Relaxed structures: K2PO3F

One point defect at a time was put into K2PO3F: K vacancy (7-fold site); K vacancy (8-fold site). The perfect cell has 28 atoms. Its lattice was held, and the atoms relaxed.

K2PO3F (Pnma), relaxed in PBEsol (GPAW):
{"group": "Pnma", "cell": {"a": 7.582, "b": 5.937, "c": 10.027}, "sites": [["F", "4c", 0.024, 0.25, 0.5513], ["K", "4c", 0.0139, 0.25, 0.2785], ["K", "4c", 0.1754, 0.25, 0.9293], ["O", "4c", 0.1708, 0.75, 0.9559], ["O", "8d", 0.2427, 0.5333, 0.1713], ["P", "4c", 0.237, 0.25, 0.5914]]}

K2PO3F (Pnma), relaxed in AM05 (SIESTA):
{"group": "Pnma", "cell": {"a": 7.681, "b": 5.853, "c": 10.064}, "sites": [["F", "4c", 0.0229, 0.25, 0.558], ["K", "4c", 0.0156, 0.25, 0.2888], ["K", "4c", 0.1732, 0.25, 0.9295], ["O", "4c", 0.1777, 0.75, 0.9552], ["O", "8d", 0.2408, 0.5293, 0.1721], ["P", "4c", 0.2379, 0.25, 0.5932]]}

A neutral K vacancy (7-fold site) in K2PO3F (Pnma), 28-atom cell, spin-polarized, relaxed in r2SCAN (VASP):
27
Lattice="0 0 5.9303 -7.5468 0 0 0 -10.0588 0" pbc="T T T"
O -1.855 -3.383 0.217
O -5.867 -1.612 0.228
O -6.21 -9.501 1.483
K -3.889 -7.818 1.483
K -0.13 -7.265 1.483
O -2.382 -5.508 1.483
F -0.085 -4.564 1.483
P -1.681 -4.168 1.483
K -4.972 -4.075 1.483
P -5.619 -0.83 1.483
K -1.399 -0.843 1.483
F -4.019 -0.543 1.483
O -1.855 -3.383 2.748
O -5.867 -1.612 2.737
O -1.88 -8.343 3.18
O -5.619 -6.774 3.185
F -3.472 -9.717 4.448
K -6.078 -9.42 4.448
P -1.961 -9.153 4.448
P -5.85 -5.988 4.448
F -7.463 -5.721 4.448
K -2.58 -5.504 4.448
O -5.25 -4.611 4.448
K -7.425 -2.818 4.448
O -1.083 -0.317 4.448
O -1.88 -8.343 5.715
O -5.619 -6.774 5.711

A neutral K vacancy (7-fold site) in K2PO3F (Pnma), 28-atom cell, spin-polarized, relaxed in PBEsol (GPAW) (doubtful):
27
Lattice="0 0 5.9372 -7.5824 0 0 0 -10.0268 0" pbc="T T T"
O -1.827 -3.329 0.203
O -5.874 -1.649 0.214
O -6.273 -9.484 1.484
K -3.925 -7.778 1.484
K -0.152 -7.263 1.484
O -2.443 -5.459 1.484
F -0.087 -4.591 1.484
K -5.015 -4.073 1.484
P -1.682 -4.13 1.484
P -5.645 -0.85 1.484
K -1.414 -0.829 1.484
F -4.034 -0.523 1.484
O -1.827 -3.329 2.766
O -5.874 -1.649 2.754
O -1.929 -8.281 3.169
O -5.678 -6.799 3.174
F -3.456 -9.762 4.453
K -6.062 -9.413 4.453
P -1.966 -9.105 4.453
P -5.891 -5.997 4.453
F -7.511 -5.684 4.453
K -2.596 -5.4 4.453
O -5.248 -4.617 4.453
K -7.438 -2.803 4.453
O -1.013 -0.268 4.453
O -1.929 -8.281 5.737
O -5.678 -6.799 5.732

A neutral K vacancy (7-fold site) in K2PO3F (Pnma), 28-atom cell, spin-polarized, relaxed in AM05 (SIESTA):
27
Lattice="0 0 5.8533 -7.6806 0 0 0 -10.0639 0" pbc="T T T"
O -1.917 -3.369 0.178
O -6.03 -1.635 0.188
O -6.323 -9.481 1.463
K -3.963 -7.918 1.463
K -0.108 -7.197 1.463
O -2.387 -5.543 1.463
F -0.079 -4.512 1.463
P -1.722 -4.159 1.463
K -5.023 -4.033 1.463
K -1.483 -0.863 1.463
P -5.78 -0.848 1.463
F -4.131 -0.599 1.463
O -1.917 -3.369 2.749
O -6.03 -1.635 2.739
O -1.9 -8.275 3.103
O -5.699 -6.818 3.107
F -3.526 -9.662 4.39
K -6.184 -9.448 4.39
P -1.974 -9.098 4.39
P -5.909 -6.02 4.39
F -7.554 -5.72 4.39
K -2.613 -5.529 4.39
O -5.288 -4.623 4.39
K -7.554 -2.922 4.39
O -1.101 -0.287 4.39
O -1.9 -8.275 5.677
O -5.699 -6.818 5.673

A neutral K vacancy (8-fold site) in K2PO3F (Pnma), 28-atom cell, spin-polarized, relaxed in r2SCAN (VASP):
27
Lattice="0 0 5.9303 -7.5468 0 0 0 -10.0588 0" pbc="T T T"
O -1.947 -3.245 0.24
O -5.754 -1.641 0.214
O -6.157 -9.54 1.483
K -3.785 -7.758 1.483
K -0.146 -7.184 1.483
O -2.446 -5.401 1.483
F -0.17 -4.426 1.483
K -5.054 -4.311 1.483
P -1.762 -4.07 1.483
P -5.543 -0.858 1.483
K -1.258 -0.713 1.483
F -3.929 -0.557 1.483
O -1.947 -3.245 2.725
O -5.754 -1.641 2.751
O -1.7 -8.553 3.163
O -5.593 -6.694 3.177
F -3.596 -9.484 4.448
K -6.252 -9.297 4.448
P -1.976 -9.276 4.448
P -5.825 -5.918 4.448
F -7.434 -5.681 4.448
O -5.272 -4.516 4.448
K -7.465 -2.885 4.448
K -3.72 -2.31 4.448
O -1.433 -0.63 4.448
O -1.7 -8.553 5.732
O -5.593 -6.694 5.718

A neutral K vacancy (8-fold site) in K2PO3F (Pnma), 28-atom cell, spin-polarized, relaxed in PBEsol (GPAW) (doubtful):
27
Lattice="0 0 5.9372 -7.5824 0 0 0 -10.0268 0" pbc="T T T"
O -1.923 -3.179 0.228
O -5.745 -1.676 0.2
O -6.241 -9.535 1.484
K -3.798 -7.698 1.484
K -0.159 -7.156 1.484
O -2.51 -5.349 1.484
F -0.175 -4.442 1.484
K -5.097 -4.337 1.484
P -1.773 -4.025 1.484
P -5.56 -0.876 1.484
K -1.278 -0.702 1.484
F -3.949 -0.504 1.484
O -1.923 -3.179 2.741
O -5.745 -1.676 2.769
O -1.737 -8.48 3.151
O -5.636 -6.709 3.165
F -3.606 -9.507 4.453
K -6.263 -9.282 4.453
P -1.98 -9.225 4.453
P -5.869 -5.921 4.453
F -7.491 -5.677 4.453
O -5.303 -4.504 4.453
K -7.49 -2.883 4.453
K -3.712 -2.342 4.453
O -1.366 -0.601 4.453
O -5.636 -6.709 5.74
O -1.737 -8.48 5.755

A neutral K vacancy (8-fold site) in K2PO3F (Pnma), 28-atom cell, spin-polarized, relaxed in AM05 (SIESTA):
27
Lattice="0 0 5.8533 -7.6806 0 0 0 -10.0639 0" pbc="T T T"
O -1.993 -3.19 0.199
O -5.862 -1.674 0.174
O -6.244 -9.538 1.463
K -3.834 -7.816 1.463
K -0.175 -7.073 1.463
O -2.508 -5.382 1.463
K -5.151 -4.358 1.463
F -0.19 -4.386 1.463
P -1.828 -4.024 1.463
P -5.646 -0.883 1.463
K -1.272 -0.715 1.463
F -3.996 -0.595 1.463
O -1.993 -3.19 2.727
O -5.862 -1.674 2.752
O -1.707 -8.542 3.083
O -5.686 -6.732 3.096
F -3.64 -9.463 4.39
K -6.342 -9.293 4.39
P -1.98 -9.272 4.39
P -5.917 -5.948 4.39
F -7.568 -5.739 4.39
O -5.39 -4.511 4.39
K -7.622 -2.987 4.39
K -3.786 -2.241 4.39
O -1.456 -0.652 4.39
O -1.707 -8.542 5.697
O -5.686 -6.732 5.684
